Relaxed structures: Au5CuBi

In Au5CuBi, one Bi atom in 4 was replaced by Ge or Ag. All runs used one cell of 28 atoms, in which the atoms and the lattice relaxed.

Au5CuBi (P4/mmm), relaxed in r2SCAN:
{"group": "P4/mmm", "cell": {"a": 3.969, "c": 8.697}, "sites": [["Au", "1c", 0.5, 0.5, 0], ["Au", "4i", 0, 0.5, 0.2349], ["Bi", "1d", 0.5, 0.5, 0.5], ["Cu", "1a", 0, 0, 0]]}

Au5CuBi (P4/mmm), relaxed in PBEsol:
{"group": "P4/mmm", "cell": {"a": 3.926, "c": 8.647}, "sites": [["Au", "1c", 0.5, 0.5, 0], ["Au", "4i", 0, 0.5, 0.235], ["Bi", "1d", 0.5, 0.5, 0.5], ["Cu", "1a", 0, 0, 0]]}

Au5CuBi (P4/mmm), relaxed in r2SCAN+SOC:
{"group": "P4/mmm", "cell": {"a": 3.95, "c": 8.757}, "sites": [["Au", "1c", 0.5, 0.5, 0], ["Au", "4i", 0, 0.5, 0.2326], ["Bi", "1d", 0.5, 0.5, 0.5], ["Cu", "1a", 0, 0, 0]]}

Au5CuBi (P4/mmm), relaxed in HISS:
{"group": "P4/mmm", "cell": {"a": 3.974, "c": 8.673}, "sites": [["Au", "1c", 0.5, 0.5, 0], ["Au", "4i", 0, 0.5, 0.2368], ["Bi", "1d", 0.5, 0.5, 0.5], ["Cu", "1a", 0, 0, 0]]}

Au5CuBi (P4/mmm), relaxed in HSE06:
{"group": "P4/mmm", "cell": {"a": 3.977, "c": 8.699}, "sites": [["Au", "1c", 0.5, 0.5, 0], ["Au", "4i", 0, 0.5, 0.2362], ["Bi", "1d", 0.5, 0.5, 0.5], ["Cu", "1a", 0, 0, 0]]}

Ge substituting for Bi in Au5CuBi (P4/mmm), 1 in 4, relaxed in r2SCAN:
{"group": "I4/mmm", "cell": {"a": 7.94, "c": 17.072}, "sites": [["Au", "4d", 0, 0.5, 0.25], ["Au", "4e", 0, 0, 0.253], ["Au", "16n", 0, 0.2466, 0.3738], ["Au", "16n", 0, 0.2504, 0.1336], ["Bi", "2a", 0, 0, 0], ["Bi", "4c", 0, 0.5, 0], ["Cu", "8f", 0.25, 0.25, 0.25], ["Ge", "2b", 0, 0, 0.5]]}

Ge substituting for Bi in Au5CuBi (P4/mmm), 1 in 4, relaxed in PBEsol:
{"group": "I4/mmm", "cell": {"a": 7.848, "c": 17.018}, "sites": [["Au", "4d", 0, 0.5, 0.25], ["Au", "4e", 0, 0, 0.2525], ["Au", "16n", 0, 0.2469, 0.3731], ["Au", "16n", 0, 0.2504, 0.1332], ["Bi", "2a", 0, 0, 0], ["Bi", "4c", 0, 0.5, 0], ["Cu", "8f", 0.25, 0.25, 0.25], ["Ge", "2b", 0, 0, 0.5]]}

Ge substituting for Bi in Au5CuBi (P4/mmm), 1 in 4, relaxed in r2SCAN+SOC:
{"group": "I4/mmm", "cell": {"a": 7.895, "c": 17.18}, "sites": [["Au", "4d", 0, 0.5, 0.25], ["Au", "4e", 0, 0, 0.2534], ["Au", "16n", 0, 0.2469, 0.3732], ["Au", "16n", 0, 0.2502, 0.1348], ["Bi", "2a", 0, 0, 0], ["Bi", "4c", 0, 0.5, 0], ["Cu", "8f", 0.25, 0.25, 0.25], ["Ge", "2b", 0, 0, 0.5]]}

Ge substituting for Bi in Au5CuBi (P4/mmm), 1 in 4, relaxed in HISS:
{"group": "I4/mmm", "cell": {"a": 7.961, "c": 16.989}, "sites": [["Au", "4d", 0, 0.5, 0.25], ["Au", "4e", 0, 0, 0.2525], ["Au", "16n", 0, 0.2466, 0.3743], ["Au", "16n", 0, 0.2504, 0.1323], ["Bi", "2a", 0, 0, 0], ["Bi", "4c", 0, 0.5, 0], ["Cu", "8f", 0.25, 0.25, 0.25], ["Ge", "2b", 0, 0, 0.5]]}

Ge substituting for Bi in Au5CuBi (P4/mmm), 1 in 4, relaxed in HSE06:
{"group": "I4/mmm", "cell": {"a": 7.963, "c": 17.065}, "sites": [["Au", "4d", 0, 0.5, 0.25], ["Au", "4e", 0, 0, 0.2525], ["Au", "16n", 0, 0.2466, 0.374], ["Au", "16n", 0, 0.2504, 0.1327], ["Bi", "2a", 0, 0, 0], ["Bi", "4c", 0, 0.5, 0], ["Cu", "8f", 0.25, 0.25, 0.25], ["Ge", "2b", 0, 0, 0.5]]}

Ag substituting for Bi in Au5CuBi (P4/mmm), 1 in 4, relaxed in r2SCAN:
{"group": "I4/mmm", "cell": {"a": 7.917, "c": 17.156}, "sites": [["Ag", "2b", 0, 0, 0.5], ["Au", "4d", 0, 0.5, 0.25], ["Au", "4e", 0, 0, 0.2533], ["Au", "16n", 0, 0.2465, 0.3736], ["Au", "16n", 0, 0.2504, 0.1338], ["Bi", "2a", 0, 0, 0], ["Bi", "4c", 0, 0.5, 0], ["Cu", "8f", 0.25, 0.25, 0.25]]}

Ag substituting for Bi in Au5CuBi (P4/mmm), 1 in 4, relaxed in PBEsol:
{"group": "I4/mmm", "cell": {"a": 7.83, "c": 17.057}, "sites": [["Ag", "2b", 0, 0, 0.5], ["Au", "4d", 0, 0.5, 0.25], ["Au", "4e", 0, 0, 0.2532], ["Au", "16n", 0, 0.2468, 0.3734], ["Au", "16n", 0, 0.2503, 0.1337], ["Bi", "2a", 0, 0, 0], ["Bi", "4c", 0, 0.5, 0], ["Cu", "8f", 0.25, 0.25, 0.25]]}

Ag substituting for Bi in Au5CuBi (P4/mmm), 1 in 4, relaxed in r2SCAN+SOC:
{"group": "I4/mmm", "cell": {"a": 7.864, "c": 17.301}, "sites": [["Ag", "2b", 0, 0, 0.5], ["Au", "4d", 0, 0.5, 0.25], ["Au", "4e", 0, 0, 0.254], ["Au", "16n", 0, 0.2469, 0.3731], ["Au", "16n", 0, 0.2502, 0.1352], ["Bi", "2a", 0, 0, 0], ["Bi", "4c", 0, 0.5, 0], ["Cu", "8f", 0.25, 0.25, 0.25]]}

Ag substituting for Bi in Au5CuBi (P4/mmm), 1 in 4, relaxed in HISS:
{"group": "I4/mmm", "cell": {"a": 7.939, "c": 17.094}, "sites": [["Ag", "2b", 0, 0, 0.5], ["Au", "4d", 0, 0.5, 0.25], ["Au", "4e", 0, 0, 0.2532], ["Au", "16n", 0, 0.247, 0.3735], ["Au", "16n", 0, 0.2502, 0.1328], ["Bi", "2a", 0, 0, 0], ["Bi", "4c", 0, 0.5, 0], ["Cu", "8f", 0.25, 0.25, 0.25]]}

Ag substituting for Bi in Au5CuBi (P4/mmm), 1 in 4, relaxed in HSE06:
{"group": "I4/mmm", "cell": {"a": 7.944, "c": 17.148}, "sites": [["Ag", "2b", 0, 0, 0.5], ["Au", "4d", 0, 0.5, 0.25], ["Au", "4e", 0, 0, 0.2532], ["Au", "16n", 0, 0.2469, 0.3735], ["Au", "16n", 0, 0.2503, 0.1331], ["Bi", "2a", 0, 0, 0], ["Bi", "4c", 0, 0.5, 0], ["Cu", "8f", 0.25, 0.25, 0.25]]}
